Relaxed structures: W3MoS2Se6

In W3MoS2Se6, every Mo atom was replaced by Ti, V, Nb or Re. Each began in the structure of W3MoS2Se6, and the atoms and the lattice relaxed within its symmetry.

W3ReS2Se6 (P3m1), unstable to distortion according to a learned potential, relaxed in PBE+D3(BJ) (GPAW):
{"group": "P3m1", "cell": {"a": 3.229, "c": 25.211}, "sites": [["Re", "1a", 0, 0, 0.6213], ["S", "1a", 0, 0, 0.438], ["S", "1b", "1/3", "2/3", 0.1917], ["Se", "1a", 0, 0, 0.309], ["Se", "1a", 0, 0, 0.8077], ["Se", "1a", 0, 0, 0.943], ["Se", "1b", "1/3", "2/3", 0.0628], ["Se", "1b", "1/3", "2/3", 0.5539], ["Se", "1b", "1/3", "2/3", 0.6893], ["W", "1a", 0, 0, 0.1308], ["W", "1b", "1/3", "2/3", 0.377], ["W", "1b", "1/3", "2/3", 0.8754]]}
